Relaxed structures: Ti2N2O

Films of Ti2N2O with (010) faces were cut to different thicknesses. Each has the bulk's composition, and bare surfaces. Indices refer to the conventional cell of the ordered crystal (Cc). The in-plane lattice was held at the bulk's, and all atoms relaxed.

The (010) surface of Ti2N2O (Cc), 5.2 Å film, relaxed in PBE (Quantum ESPRESSO):
20
Lattice="7.4557 -0.0007 0 -0.6382 5.5253 0 0 0 17.615" pbc="T T F"
N 0.288 3.561 6.637
N 2.344 0.985 6.763
O 4.832 2.221 7.065
Ti 0.209 5.382 7.228
Ti 1.981 2.828 7.272
Ti 4.038 0.649 7.834
Ti 6.47 2.461 7.834
N 6.47 0.414 7.973
N 3.128 4.179 8.16
O 0.92 2.18 8.656
O 0.601 4.943 8.959
N 3.447 1.417 9.454
N 6.15 3.176 9.642
Ti 3.719 3.411 9.781
Ti 6.151 5.223 9.781
Ti 2.3 0.066 10.343
Ti 0.528 2.62 10.387
O 4.513 4.984 10.55
N 2.025 3.747 10.852
N 0.607 0.799 10.978

The (010) surface of Ti2N2O (Cc), 7.7 Å film, relaxed in PBE (Quantum ESPRESSO):
30
Lattice="7.4557 -0.0007 0 -0.6382 5.5253 0 0 0 20.1981" pbc="T T F"
N 2.285 0.969 6.721
O 4.993 2.015 6.765
N 0.346 3.651 6.776
Ti 3.997 0.564 7.499
Ti 1.951 2.784 7.457
Ti 0.318 5.373 7.551
Ti 6.501 2.47 7.723
N 6.593 0.425 8.047
N 3.105 4.192 8.233
O 0.864 2.21 8.776
N 3.506 1.339 9.119
N 5.935 3.378 9.305
O 0.565 5.036 9.472
Ti 3.982 3.059 9.66
Ti 6.031 5.351 9.83
Ti 2.304 5.351 10.368
Ti 0.254 3.059 10.538
O 4.293 5.035 10.726
N 2.207 3.378 10.893
N 7.234 1.339 11.079
O 4.592 2.209 11.422
N 6.833 4.192 11.965
N 2.865 0.425 12.151
Ti 2.773 2.47 12.475
Ti 4.046 5.373 12.647
Ti 0.269 0.564 12.7
Ti 5.679 2.784 12.741
O 1.265 2.016 13.433
N 4.074 3.651 13.422
N 6.012 0.969 13.477

The (010) surface of Ti2N2O (Cc), 10.3 Å film, relaxed in PBE (Quantum ESPRESSO):
40
Lattice="7.4557 -0.0007 0 -0.6382 5.5253 0 0 0 22.7812" pbc="T T F"
N 2.285 0.95 6.635
O 5 1.973 6.612
N 0.316 3.643 6.668
Ti 1.929 2.774 7.257
Ti 4.017 0.581 7.412
Ti 0.304 5.37 7.504
Ti 6.491 2.427 7.605
N 6.578 0.41 8.005
N 3.144 4.141 7.986
O 0.887 2.156 8.627
N 3.591 1.364 9.067
N 5.949 3.332 9.196
Ti 3.949 3.19 9.435
O 0.653 5.031 9.358
Ti 6.014 5.323 9.826
Ti 0.263 2.963 10.309
Ti 2.369 5.427 10.33
O 4.283 5.001 10.489
N 2.279 3.391 10.779
N 7.236 1.325 11.093
N 6.917 4.087 11.688
N 2.598 0.629 12.002
O 4.602 2.238 12.292
Ti 0.582 0.2 12.472
Ti 2.688 2.664 12.452
Ti 6.333 2.561 12.955
Ti 4.269 0.428 13.347
O 0.972 2.269 13.423
N 6.268 0.569 13.586
N 3.272 4.127 13.714
O 0.568 4.919 14.154
N 3.463 1.378 14.795
N 6.259 3.172 14.776
Ti 6.172 5.189 15.177
Ti 0.623 2.607 15.278
Ti 3.698 3.343 15.369
Ti 2.249 0.011 15.524
N 0.635 0.881 16.113
N 1.966 3.713 16.146
O 4.681 4.736 16.169
